Monoclinic ScIn2Ga2N5 from first principles

The starting structure is that of GaN (F-43m), with 1/5 of the Ga replaced by Sc and 2/5 of the Ga replaced by In in one ordered arrangement.

Method
Structure relaxed by HSE06 in our DFT code. Relaxed separately: r2SCAN (our DFT code) and r2SCAN+SOC (our DFT code).

Computing times, on virtual CPUs of a shared AMD EPYC server
Method | k-points | One run
HSE06 (our DFT code) | 5×5×5 | 1.7 min on 2 CPUs
r2SCAN (our DFT code) | 7×7×7 | 2.5 min on 1 CPU
MS1 (VASP) | 7×7×7 | not given
r2SCAN+SOC (our DFT code) | 7×7×7 | 1.9 min on 2 CPUs
DSH (our DFT code) | 4×4×4 | 1.7 min on 1 CPU
RPA@r2SCAN (VASP) | n/a | not given
One run is the wall time to compute the 10-atom cell from scratch, at fixed geometry with those k-points, plus any analysis of its bands, orbitals and charges, which differs between methods. One run of DSH (our DFT code) leaves out the run for its permittivity. Semilocal runs correct the energies, forces and stresses of HSE06 (our DFT code) for a coarse k-mesh, and a single run's time leaves them out. The RPA's time for a cell covers about twenty starts of its program, on the primitive cell and several k-meshes, which count as one run.

The HSE06 k-mesh is coarse, which can put its gap about 0.05 eV off.

Properties
Band gap (eV): HSE06 gives 2.18, r2SCAN gives 1.46, r2SCAN+SOC gives 1.46
Formation energy (eV/atom): HSE06 gives −0.494, r2SCAN gives −0.619, r2SCAN+SOC gives −0.618
Volume per atom (Å³): HSE06 gives 13.50, r2SCAN gives 13.56, r2SCAN+SOC gives 13.55
Bulk modulus (GPa): HSE06 gives 162, r2SCAN gives 159
Harmonic-mean electron mass (m_e): HSE06 gives 0.222, r2SCAN gives 0.208, r2SCAN+SOC gives 0.208
Shear modulus (GPa): HSE06 gives 69, r2SCAN gives 65

In HSE06 the gap is direct.

Stability
At 0 K, PBEsol in our DFT code finds no imaginary vibration at the zone centre. The RPA's numerical error is about 5 meV per atom in a crystal with a clear gap and 15 in one without, or at times three times that, so it doesn't resolve smaller differences. In RPA@r2SCAN (VASP), at the HSE06 geometry, this crystal's formation energy from the elements is −0.554 eV/atom.

Structure
The crystal is monoclinic (Cm). Its primitive cell in POSCAR format:
ScIn2Ga2N5
1.0
0 -3.3605 0
-5.5501 1.6802 -0.0024
-1.5168 1.6802 -7.2388
N Sc Ga In
5 1 2 2
Direct
0.4011 0.953 0.8493
0.6031 0.5657 0.6406
0.7789 0.1351 0.4228
0.9989 0.7281 0.2696
0.2183 0.3718 0.0647
0.2009 0.6029 0.7989
0.5941 0.7891 0.3992
0.8029 0.4023 0.2034
0.0094 0.0025 0.0162
0.3925 0.1995 0.5854

Sc has 4 N at 2.05 to 2.12 Å; In has 4 N at 2.14 to 2.16 Å; Ga has 4 N at 1.95 to 2.00 Å.